Crystal record: Mn4NiAuN2 (P-6m2)

The starting structure is a calculated one from the Open Quantum Materials Database.

We optimised the atoms and lattice with plane-wave PBEsol, keeping the symmetry. We then ran the hybrid HSE06 on the result. For comparison we relaxed it with the machine-learned potential SevenNet-0 and r2SCAN.

Computing times, on virtual CPUs of a shared AMD EPYC server
Method | k-points | One run
PBEsol | 15×15×3 | 96 s on 1 CPU
r2SCAN | 15×15×3 | 45 s on 2 CPUs
HSE06 | 14×14×3 | 66 s on 16 CPUs
HSEsol | 14×14×3 | 1.7 min on 16 CPUs
SevenNet-0 | n/a | under 1 s on 1 CPU
PBEsol+DMFT (w2dynamics) | 14×14×4 | not given
One run is the wall time to compute the 8-atom cell from scratch, at fixed geometry with those k-points, plus any analysis of its bands, orbitals and charges, which differs between methods. DMFT's k-points and times are for primitive cells, which can have fewer atoms, and one run covers its bands and all the iterations of its loop.

The formation energy's elemental references include antiferromagnetic fcc Mn. HSE06 tends to make a metal's bands too wide and its moments too large, so a GGA is often nearer to measurement. The density of states is a broadened average over interpolated bands, and can be 20% or more from the value at the Fermi level itself. Bulk Mn4NiAuN2 was computed with parallel spins. At its relaxed geometry under PBEsol, the lower of two antiparallel starts ends within 15 meV per magnetic atom, so the true order is left open.

Property | Method and value
Formation energy (eV/atom) | PBEsol gives −0.215, SevenNet-0 gives −0.135
Spin moment per atom (μB) | PBEsol gives 1.26, HSE06 gives 1.65, r2SCAN gives 1.62
Volume per atom (Å³) | PBEsol gives 10.69, SevenNet-0 gives 11.58
Bulk modulus (GPa) | PBEsol gives 220, SevenNet-0 gives 121
Density of states at E_F (states/eV per atom) | PBEsol gives 0.59, HSE06 gives 0.40, r2SCAN gives 0.53
Shear modulus (GPa) | PBEsol gives 92, SevenNet-0 gives 36
Debye temperature from elasticity (K) | PBEsol gives 464, SevenNet-0 gives 295

It has no band gap in PBEsol, and the states at the Fermi level are mainly Mn d. It has none in HSE06 or HSEsol either. Dynamical mean-field theory (PBEsol+DMFT in w2dynamics; U = 6.8 eV and J = 0.76 eV on Mn d; U = 8.9 eV and J = 0.93 eV on Ni d; a static U of 6 eV on N p) describes the paramagnet at 600 K. Such results depend on U and J, and some true Mott insulators stay metals. The paramagnet is a bad metal, in which d electrons of Mn scatter too strongly to form quasiparticles, so it has no mass enhancement. It has unscreened d moments of up to 2.7 μB.

At 0 K, PBEsol finds no imaginary vibration at the zone centre.

The crystal is hexagonal (P-6m2). Its primitive cell in fractional coordinates:
a, b, c = 2.8, 2.8, 12.589 Å; α, β, γ = 90°, 90°, 120°
N 0.6667 0.3333 0.2394
N 0.6667 0.3333 0.7606
Mn 0 0 0.3224
Mn 0 0 0.6776
Mn 0.3333 0.6667 0.1531
Mn 0.3333 0.6667 0.8469
Ni 0 0 0
Au 0.3333 0.6667 0.5